Relaxed structures: Hf3ZrO8

One point defect at a time was put into Hf3ZrO8: O vacancy (site 5 of 6); O vacancy (site 6 of 6); Zr-on-Hf antisite (site 1 of 2). The perfect cell has 24 atoms. Its lattice was held, and the atoms relaxed.

A neutral O vacancy (site 5 of 6) in Hf3ZrO8 (Pmm2), 24-atom cell, relaxed in PBE (VASP):
23
Lattice="-3.5978 0 -5.2413 3.5978 0 -5.2413 0 -7.1931 0" pbc="T T T"
O 0 0 -9.499
O 0 -3.597 -9.399
Hf -1.728 -3.597 -7.811
Hf 1.728 -3.597 -7.811
O 0 0 -6.82
O -1.779 -5.29 -6.26
O 1.779 -5.29 -6.26
O -1.779 -1.903 -6.26
O 1.779 -1.903 -6.26
Hf 0 -5.391 -5.236
Hf 0 -1.802 -5.236
O 0 -3.597 -4.333
O 0 0 -4.207
O -1.817 -5.385 -3.641
O 1.817 -5.385 -3.641
O -1.817 -1.808 -3.641
O 1.817 -1.808 -3.641
Zr -1.805 0 -2.651
Zr 1.805 0 -2.651
O 0 -3.597 -1.616
O 0 0 -1.577
Hf 0 -5.363 -0.006
Hf 0 -1.83 -0.006

A neutral O vacancy (site 6 of 6) in Hf3ZrO8 (Pmm2), 24-atom cell, relaxed in PBE (VASP):
23
Lattice="-3.5978 0 -5.2413 3.5978 0 -5.2413 0 -7.1931 0" pbc="T T T"
Hf 0 -5.328 -10.436
Hf 0 -1.865 -10.436
O 0 0 -9.505
Hf -1.81 -3.597 -7.835
Hf 1.81 -3.597 -7.835
O 0 -3.597 -6.881
O 0 0 -6.827
O -1.796 -5.373 -6.251
O 1.796 -5.373 -6.251
O -1.796 -1.82 -6.251
O 1.796 -1.82 -6.251
Hf 0 -5.387 -5.27
Hf 0 -1.807 -5.27
O 0 0 -4.254
O 0 -3.597 -4.197
O -1.888 -5.354 -3.648
O 1.888 -5.354 -3.648
O -1.888 -1.839 -3.648
O 1.888 -1.839 -3.648
Zr -1.809 0 -2.641
Zr 1.809 0 -2.641
O 0 0 -1.671
O 0 -3.597 -1.52

A neutral Zr-on-Hf antisite (site 1 of 2) in Hf3ZrO8 (Pmm2), 24-atom cell, relaxed in PBE (VASP):
24
Lattice="-3.5978 0 -5.2413 3.5978 0 -5.2413 0 -7.1931 0" pbc="T T T"
O 0 -7.181 -9.464
O 0 -3.608 -9.451
Hf -1.798 -3.6 -7.855
Hf 1.798 -3.6 -7.855
O 0 -7.183 -6.829
O 0 -3.607 -6.843
O -1.8 -5.375 -6.258
O 1.8 -5.375 -6.258
O -1.787 -1.818 -6.265
O 1.787 -1.818 -6.265
Hf 0 -5.388 -5.242
Hf 0 -1.805 -5.234
O 0 -3.596 -4.221
O 0 0 -4.233
O -1.789 -5.384 -3.649
O 1.789 -5.384 -3.649
O -1.789 -1.809 -3.643
O 1.789 -1.809 -3.643
Zr -1.8 -7.189 -2.627
Zr 1.8 -7.189 -2.627
O 0 -7.182 -1.589
O 0 -3.606 -1.603
Hf 0 -5.388 -0.008
Zr 0 -1.806 0
